Relaxed structures: ScIn2S4

One point defect at a time was put into ScIn2S4: S vacancy (next to 2 In and 2 Sc); In vacancy (4-fold site); Sc-on-In antisite (4-fold site). The perfect cell has 28 atoms. Its lattice was held, and the atoms relaxed.

ScIn2S4 (Imma), relaxed in r2SCAN+SOC:
{"group": "Imma", "cell": {"a": 7.642, "b": 7.734, "c": 11.042}, "sites": [["In", "4a", 0, 0, 0], ["In", "4e", 0, 0.25, 0.6254], ["S", "8h", 0, 0.0207, 0.242], ["S", "8i", 0.2363, 0.25, 0.0148], ["Sc", "4c", 0.25, 0.25, 0.25]]}

A neutral S vacancy (next to 2 In and 2 Sc) in ScIn2S4 (Imma), 28-atom cell, relaxed in r2SCAN:
27
Lattice="-7.6448 0 0 0 -7.7351 0 0 0 11.0448" pbc="T T T"
S -5.8 -1.949 0.067
S -1.845 -1.949 0.067
In 0 -3.987 1.035
In -3.822 -5.804 1.26
Sc -5.623 -1.862 2.618
Sc -2.022 -1.862 2.618
S 0 -0.36 2.659
S -3.822 -3.754 2.784
S -3.822 -0.106 2.809
In 0 -5.56 3.915
S -5.591 -2.005 5.268
S -2.054 -2.005 5.268
In -3.822 -3.992 5.511
In -3.822 -0.042 5.605
S -5.605 -5.894 5.714
S -2.04 -5.894 5.714
In 0 -1.909 6.83
S -3.822 -7.52 8.25
S -3.822 -3.963 8.22
Sc -5.804 -5.701 8.295
Sc -1.841 -5.701 8.295
S 0 -3.979 8.262
S 0 -7.548 8.362
In -3.822 -1.86 9.63
S -5.921 -5.778 10.94
S -1.723 -5.778 10.94
In 0 -0.093 11.02

A neutral S vacancy (next to 2 In and 2 Sc) in ScIn2S4 (Imma), 28-atom cell, relaxed in PBEsol:
27
Lattice="-7.5606 0 0 0 -7.6892 0 0 0 10.9993" pbc="T T T"
S -5.752 -1.979 0.081
S -1.809 -1.979 0.081
In 0 -3.967 1.045
In -3.78 -5.768 1.25
Sc -5.565 -1.858 2.609
Sc -1.995 -1.858 2.609
S 0 -0.351 2.662
S -3.78 -3.73 2.785
S -3.78 -0.115 2.792
In 0 -5.521 3.877
S -5.538 -1.989 5.233
S -2.023 -1.989 5.233
In -3.78 -3.967 5.501
In -3.78 -0.033 5.575
S -5.565 -5.85 5.693
S -1.996 -5.85 5.693
In 0 -1.899 6.803
S -3.78 -7.445 8.211
S -3.78 -3.941 8.186
S 0 -7.504 8.32
Sc -5.736 -5.661 8.256
Sc -1.825 -5.661 8.256
S 0 -3.941 8.253
In -3.78 -1.832 9.591
S -5.869 -5.742 10.875
S -1.692 -5.742 10.875
In 0 -0.106 10.982

A neutral S vacancy (next to 2 In and 2 Sc) in ScIn2S4 (Imma), 28-atom cell, relaxed in r2SCAN+SOC:
27
Lattice="-7.6422 0 0 0 -7.7337 0 0 0 11.0425" pbc="T T T"
S -5.798 -1.949 0.067
S -1.844 -1.949 0.067
In 0 -3.988 1.036
In -3.821 -5.802 1.262
Sc -5.622 -1.864 2.618
Sc -2.02 -1.864 2.618
S 0 -0.358 2.66
S -3.821 -3.754 2.784
S -3.821 -0.107 2.806
In 0 -5.56 3.914
S -5.588 -2.003 5.267
S -2.055 -2.003 5.267
In -3.821 -3.991 5.51
In -3.821 -0.042 5.603
S -5.603 -5.894 5.711
S -2.039 -5.894 5.711
In 0 -1.906 6.828
S -3.821 -7.52 8.246
S -3.821 -3.961 8.217
Sc -5.802 -5.7 8.294
Sc -1.84 -5.7 8.294
S 0 -3.978 8.258
S 0 -7.546 8.362
In -3.821 -1.859 9.628
S -5.919 -5.777 10.938
S -1.723 -5.777 10.938
In 0 -0.093 11.019

A neutral In vacancy (4-fold site) in ScIn2S4 (Imma), 28-atom cell, relaxed in r2SCAN:
27
Lattice="-7.6448 0 0 0 -7.7351 0 0 0 11.0448" pbc="T T T"
In 0 -7.603 0.023
In 0 -3.999 0.023
S -5.909 -1.934 0.149
S -1.736 -1.934 0.149
S 0 -3.704 2.704
S 0 -0.164 2.704
Sc -5.606 -1.934 2.777
Sc -2.038 -1.934 2.777
S -3.822 -3.706 2.876
S -3.822 -0.162 2.876
In 0 -5.801 4.073
In -3.822 -7.708 5.417
In -3.822 -3.894 5.417
S -5.632 -1.934 5.444
S -2.012 -1.934 5.444
S -5.636 -5.801 5.657
S -2.008 -5.801 5.657
In 0 -1.934 6.916
S -3.822 -7.587 8.16
S -3.822 -4.016 8.16
S 0 -7.604 8.303
S 0 -3.999 8.303
Sc -5.718 -5.801 8.366
Sc -1.927 -5.801 8.366
In -3.822 -1.934 9.706
S -5.83 -5.801 10.874
S -1.815 -5.801 10.874

A neutral In vacancy (4-fold site) in ScIn2S4 (Imma), 28-atom cell, relaxed in PBEsol:
27
Lattice="-7.5606 0 0 0 -7.6892 0 0 0 10.9993" pbc="T T T"
In 0 -7.554 0.019
In 0 -3.98 0.019
S -5.842 -1.922 0.156
S -1.719 -1.922 0.156
S 0 -3.667 2.69
S 0 -0.177 2.69
S -3.78 -3.693 2.845
Sc -5.541 -1.922 2.765
Sc -2.02 -1.922 2.765
S -3.78 -0.152 2.845
In 0 -5.767 4.052
In -3.78 -7.661 5.383
In -3.78 -3.872 5.383
S -5.569 -1.922 5.403
S -1.991 -1.922 5.403
S -5.577 -5.767 5.659
S -1.984 -5.767 5.659
In 0 -1.922 6.891
S -3.78 -7.543 8.13
S -3.78 -3.991 8.13
S 0 -7.548 8.272
Sc -5.656 -5.767 8.344
Sc -1.905 -5.767 8.344
S 0 -3.986 8.272
In -3.78 -1.922 9.66
S -5.743 -5.767 10.835
S -1.818 -5.767 10.835

A neutral In vacancy (4-fold site) in ScIn2S4 (Imma), 28-atom cell, relaxed in r2SCAN+SOC:
27
Lattice="-7.6422 0 0 0 -7.7337 0 0 0 11.0425" pbc="T T T"
In 0 -7.602 0.023
In 0 -3.999 0.023
S -5.907 -1.933 0.149
S -1.735 -1.933 0.149
S 0 -3.704 2.704
S 0 -0.163 2.704
Sc -5.604 -1.933 2.776
Sc -2.038 -1.933 2.776
S -3.821 -3.707 2.877
S -3.821 -0.16 2.877
In 0 -5.8 4.072
In -3.821 -7.707 5.417
In -3.821 -3.894 5.417
S -5.631 -1.933 5.443
S -2.012 -1.933 5.443
S -5.635 -5.8 5.654
S -2.007 -5.8 5.654
In 0 -1.933 6.914
S -3.821 -7.585 8.157
S -3.821 -4.016 8.157
S 0 -7.604 8.302
S 0 -3.997 8.302
Sc -5.716 -5.8 8.364
Sc -1.926 -5.8 8.364
In -3.821 -1.933 9.702
S -5.827 -5.8 10.872
S -1.815 -5.8 10.872

A neutral Sc-on-In antisite (4-fold site) in ScIn2S4 (Imma), 28-atom cell, relaxed in r2SCAN:
28
Lattice="-7.6448 0 0 0 -7.7351 0 0 0 11.0448" pbc="T T T"
S -5.811 -1.934 0.13
S -1.834 -1.934 0.13
Sc -3.822 -5.801 1.386
S 0 -3.663 2.661
Sc -5.747 -1.934 2.739
Sc -1.898 -1.934 2.739
S 0 -0.204 2.661
S -3.822 -3.759 2.808
S -3.822 -0.109 2.808
In 0 -5.801 4.142
S -5.604 -1.934 5.324
S -2.041 -1.934 5.324
In -3.822 -3.868 5.515
In -3.822 0 5.515
S -5.602 -5.801 5.733
S -2.043 -5.801 5.733
In 0 -1.934 6.907
S -3.822 -7.613 8.205
S -3.822 -3.989 8.205
Sc -5.751 -5.801 8.313
Sc -1.894 -5.801 8.313
S 0 -7.537 8.384
S 0 -4.065 8.384
In -3.822 -1.934 9.663
S -5.772 -5.801 10.932
S -1.873 -5.801 10.932
In 0 -7.722 11.043
In 0 -3.88 11.043

A neutral Sc-on-In antisite (4-fold site) in ScIn2S4 (Imma), 28-atom cell, relaxed in PBEsol:
28
Lattice="-7.5606 0 0 0 -7.6892 0 0 0 10.9993" pbc="T T T"
In 0 -7.675 0
In 0 -3.859 0
S -5.748 -1.922 0.16
S -1.813 -1.922 0.16
Sc -3.78 -5.767 1.384
S 0 -3.649 2.661
Sc -5.678 -1.922 2.732
Sc -1.882 -1.922 2.732
S 0 -0.196 2.661
S -3.78 -3.733 2.796
S -3.78 -0.112 2.796
In 0 -5.767 4.121
S -5.558 -1.922 5.294
S -2.003 -1.922 5.294
In -3.78 -7.688 5.489
In -3.78 -3.846 5.489
S -5.559 -5.767 5.714
S -2.002 -5.767 5.714
In 0 -1.922 6.886
S -3.78 -7.553 8.161
S -3.78 -3.98 8.161
S 0 -7.494 8.342
Sc -5.681 -5.767 8.276
Sc -1.88 -5.767 8.276
S 0 -4.039 8.342
In -3.78 -1.922 9.619
S -5.695 -5.767 10.867
S -1.865 -5.767 10.867

A neutral Sc-on-In antisite (4-fold site) in ScIn2S4 (Imma), 28-atom cell, relaxed in r2SCAN+SOC:
28
Lattice="-7.6422 0 0 0 -7.7337 0 0 0 11.0425" pbc="T T T"
S -5.806 -1.933 0.128
S -1.836 -1.933 0.128
Sc -3.821 -5.8 1.387
S 0 -3.661 2.659
Sc -5.745 -1.933 2.738
Sc -1.897 -1.933 2.738
S 0 -0.206 2.659
S -3.821 -3.758 2.809
S -3.821 -0.109 2.809
In 0 -5.8 4.14
S -5.6 -1.933 5.322
S -2.042 -1.933 5.322
In -3.821 -3.867 5.514
In -3.821 0 5.514
S -5.598 -5.8 5.734
S -2.044 -5.8 5.734
In 0 -1.933 6.905
S -3.821 -7.616 8.205
S -3.821 -3.985 8.205
Sc -5.75 -5.8 8.313
Sc -1.892 -5.8 8.313
S 0 -7.535 8.38
S 0 -4.065 8.38
In -3.821 -1.933 9.663
S -5.767 -5.8 10.929
S -1.875 -5.8 10.929
In 0 -7.72 11.039
In 0 -3.881 11.039
